Computed properties of Fe2NiZn (P4/mmm)

Fe2NiZn was built from Mn2NiZn (P4/mmm; itself made from MnZn by substitution) by replacing Mn by Fe.

How was it computed?
Structure relaxed by PBEsol in the program VASP. Also run on that structure: r2SCAN (VASP).

Computing times, on virtual CPUs of a shared server
Method | k-points | One run
PBEsol (VASP) | 14×14×7 | 2.7 min on 1 CPU
r2SCAN (VASP) | 14×14×7 | 3.3 min on 4 CPUs
One run is the wall time to compute the 4-atom cell from scratch, at fixed geometry with those k-points, plus any analysis of its bands, orbitals and charges, which differs between methods.

The cell's proportions changed by 42% as it relaxed. The density of states is a broadened average over interpolated bands, and can be 20% or more from the value at the Fermi level itself. The Fermi velocity is from interpolated bands, which at times puts it 10 to 20% too low. Bulk Fe2NiZn was computed with parallel spins. At its relaxed geometry under PBEsol, the lower of two antiparallel starts ends about 30 meV per magnetic atom higher, and no other order was tried.

What does the calculation predict?
Property | PBEsol | r2SCAN
Formation energy (eV/atom) | −0.016 | n/a
Spin moment per atom (μB) | 1.35 | 1.51
Volume per atom (Å³) | 11.39 | n/a
Density of states at E_F (states/eV per atom) | 0.66 | 0.44
Mean Fermi velocity (10⁵ m/s) | 3.7 | 5.2

It has no band gap in PBEsol, and the states at the Fermi level are mainly Fe d and Ni d. The machine-learned potential MACE-MPA-0 has no result, as it relaxes the parent to another structure.

Where are the atoms?
data_Fe2NiZn
_symmetry_space_group_name_H-M 'P4/mmm'
_symmetry_Int_Tables_number 123
_cell_length_a 2.509
_cell_length_b 2.509
_cell_length_c 7.237
_cell_angle_alpha 90
_cell_angle_beta 90
_cell_angle_gamma 90
loop_
_atom_site_label
_atom_site_fract_x
_atom_site_fract_y
_atom_site_fract_z
Fe1 0 0 0.2618
Ni1 0.5 0.5 0.5
Zn1 0.5 0.5 0